Relaxed structures: Mo3Se4Te2

Hydrostatic pressure was applied to Mo3Se4Te2. The atoms and the lattice relaxed at each pressure.

Mo3Se4Te2 (P3m1), unstable to distortion according to a learned potential, relaxed in HSE06+D3 (VASP):
{"group": "P3m1", "cell": {"a": 3.334, "c": 20.82}, "sites": [["Mo", "1a", 0, 0, 0.3592], ["Mo", "1a", 0, 0, 0.9992], ["Mo", "1b", "1/3", "2/3", 0.6712], ["Se", "1a", 0, 0, 0.593], ["Se", "1a", 0, 0, 0.7495], ["Se", "1b", "1/3", "2/3", 0.2809], ["Se", "1b", "1/3", "2/3", 0.4374], ["Te", "1b", "1/3", "2/3", 0.0882], ["Te", "1b", "1/3", "2/3", 0.9102]]}

Mo3Se4Te2 (P3m1), at 1 GPa, relaxed in HSE06+D3 (VASP):
{"group": "P3m1", "cell": {"a": 3.322, "c": 20.403}, "sites": [["Mo", "1a", 0, 0, 0.3591], ["Mo", "1a", 0, 0, 0.9996], ["Mo", "1b", "1/3", "2/3", 0.671], ["Se", "1a", 0, 0, 0.5911], ["Se", "1a", 0, 0, 0.7509], ["Se", "1b", "1/3", "2/3", 0.2792], ["Se", "1b", "1/3", "2/3", 0.439], ["Te", "1b", "1/3", "2/3", 0.0905], ["Te", "1b", "1/3", "2/3", 0.9087]]}

Mo3Se4Te2 (P3m1), at 1 GPa, relaxed in rev-vdW-DF2 (Quantum ESPRESSO):
{"group": "P3m1", "cell": {"a": 3.367, "c": 20.436}, "sites": [["Mo", "1a", 0, 0, 0.3594], ["Mo", "1a", 0, 0, 0.9996], ["Mo", "1b", "1/3", "2/3", 0.6705], ["Se", "1a", 0, 0, 0.5898], ["Se", "1a", 0, 0, 0.7513], ["Se", "1b", "1/3", "2/3", 0.2788], ["Se", "1b", "1/3", "2/3", 0.4402], ["Te", "1b", "1/3", "2/3", 0.092], ["Te", "1b", "1/3", "2/3", 0.9073]]}

Mo3Se4Te2 (P3m1), at 1 GPa, relaxed in r2SCAN+D3(BJ) (VASP):
{"group": "P3m1", "cell": {"a": 3.361, "c": 20.37}, "sites": [["Mo", "1a", 0, 0, 0.0001], ["Mo", "1a", 0, 0, 0.359], ["Mo", "1b", "1/3", "2/3", 0.6705], ["Se", "1a", 0, 0, 0.5902], ["Se", "1a", 0, 0, 0.7508], ["Se", "1b", "1/3", "2/3", 0.2788], ["Se", "1b", "1/3", "2/3", 0.4393], ["Te", "1b", "1/3", "2/3", 0.0915], ["Te", "1b", "1/3", "2/3", 0.9088]]}

Mo3Se4Te2 (P3m1), at 2 GPa, relaxed in HSE06+D3 (VASP):
{"group": "P3m1", "cell": {"a": 3.31, "c": 20.124}, "sites": [["Mo", "1a", 0, 0, 0.3592], ["Mo", "1a", 0, 0, 0.9996], ["Mo", "1b", "1/3", "2/3", 0.6708], ["Se", "1a", 0, 0, 0.5898], ["Se", "1a", 0, 0, 0.752], ["Se", "1b", "1/3", "2/3", 0.2781], ["Se", "1b", "1/3", "2/3", 0.4403], ["Te", "1b", "1/3", "2/3", 0.0918], ["Te", "1b", "1/3", "2/3", 0.9073]]}

Mo3Se4Te2 (P3m1), at 2 GPa, relaxed in rev-vdW-DF2 (Quantum ESPRESSO):
{"group": "P3m1", "cell": {"a": 3.354, "c": 20.182}, "sites": [["Mo", "1a", 0, 0, 0.3593], ["Mo", "1a", 0, 0, 0.9999], ["Mo", "1b", "1/3", "2/3", 0.6704], ["Se", "1a", 0, 0, 0.5886], ["Se", "1a", 0, 0, 0.7523], ["Se", "1b", "1/3", "2/3", 0.2776], ["Se", "1b", "1/3", "2/3", 0.4411], ["Te", "1b", "1/3", "2/3", 0.0935], ["Te", "1b", "1/3", "2/3", 0.9063]]}

Mo3Se4Te2 (P3m1), at 2 GPa, relaxed in r2SCAN+D3(BJ) (VASP):
{"group": "P3m1", "cell": {"a": 3.349, "c": 20.132}, "sites": [["Mo", "1a", 0, 0, 0.0003], ["Mo", "1a", 0, 0, 0.3589], ["Mo", "1b", "1/3", "2/3", 0.6704], ["Se", "1a", 0, 0, 0.5892], ["Se", "1a", 0, 0, 0.7517], ["Se", "1b", "1/3", "2/3", 0.2777], ["Se", "1b", "1/3", "2/3", 0.4402], ["Te", "1b", "1/3", "2/3", 0.0928], ["Te", "1b", "1/3", "2/3", 0.9078]]}

Mo3Se4Te2 (P3m1), at 3 GPa, relaxed in HSE06+D3 (VASP):
{"group": "P3m1", "cell": {"a": 3.299, "c": 19.915}, "sites": [["Mo", "1a", 0, 0, 0.3592], ["Mo", "1a", 0, 0, 0.9996], ["Mo", "1b", "1/3", "2/3", 0.6708], ["Se", "1a", 0, 0, 0.5888], ["Se", "1a", 0, 0, 0.7528], ["Se", "1b", "1/3", "2/3", 0.2772], ["Se", "1b", "1/3", "2/3", 0.4412], ["Te", "1b", "1/3", "2/3", 0.0929], ["Te", "1b", "1/3", "2/3", 0.9063]]}

Mo3Se4Te2 (P3m1), at 3 GPa, relaxed in rev-vdW-DF2 (Quantum ESPRESSO):
{"group": "P3m1", "cell": {"a": 3.342, "c": 19.988}, "sites": [["Mo", "1a", 0, 0, 0], ["Mo", "1a", 0, 0, 0.3592], ["Mo", "1b", "1/3", "2/3", 0.6703], ["Se", "1a", 0, 0, 0.5877], ["Se", "1a", 0, 0, 0.7531], ["Se", "1b", "1/3", "2/3", 0.2766], ["Se", "1b", "1/3", "2/3", 0.4419], ["Te", "1b", "1/3", "2/3", 0.0946], ["Te", "1b", "1/3", "2/3", 0.9054]]}

Mo3Se4Te2 (P3m1), at 4 GPa, relaxed in HSE06+D3 (VASP):
{"group": "P3m1", "cell": {"a": 3.288, "c": 19.744}, "sites": [["Mo", "1a", 0, 0, 0.3592], ["Mo", "1a", 0, 0, 0.9996], ["Mo", "1b", "1/3", "2/3", 0.6707], ["Se", "1a", 0, 0, 0.588], ["Se", "1a", 0, 0, 0.7535], ["Se", "1b", "1/3", "2/3", 0.2765], ["Se", "1b", "1/3", "2/3", 0.442], ["Te", "1b", "1/3", "2/3", 0.0938], ["Te", "1b", "1/3", "2/3", 0.9055]]}

Mo3Se4Te2 (P3m1), at 4 GPa, relaxed in rev-vdW-DF2 (Quantum ESPRESSO):
{"group": "P3m1", "cell": {"a": 3.33, "c": 19.829}, "sites": [["Mo", "1a", 0, 0, 0.0001], ["Mo", "1a", 0, 0, 0.3592], ["Mo", "1b", "1/3", "2/3", 0.6703], ["Se", "1a", 0, 0, 0.5869], ["Se", "1a", 0, 0, 0.7537], ["Se", "1b", "1/3", "2/3", 0.2759], ["Se", "1b", "1/3", "2/3", 0.4426], ["Te", "1b", "1/3", "2/3", 0.0955], ["Te", "1b", "1/3", "2/3", 0.9046]]}

Mo3Se4Te2 (P3m1), at 4 GPa, relaxed in r2SCAN+D3(BJ) (VASP):
{"group": "P3m1", "cell": {"a": 3.326, "c": 19.79}, "sites": [["Mo", "1a", 0, 0, 0.0004], ["Mo", "1a", 0, 0, 0.3588], ["Mo", "1b", "1/3", "2/3", 0.6703], ["Se", "1a", 0, 0, 0.5876], ["Se", "1a", 0, 0, 0.7532], ["Se", "1b", "1/3", "2/3", 0.2761], ["Se", "1b", "1/3", "2/3", 0.4416], ["Te", "1b", "1/3", "2/3", 0.0947], ["Te", "1b", "1/3", "2/3", 0.9062]]}
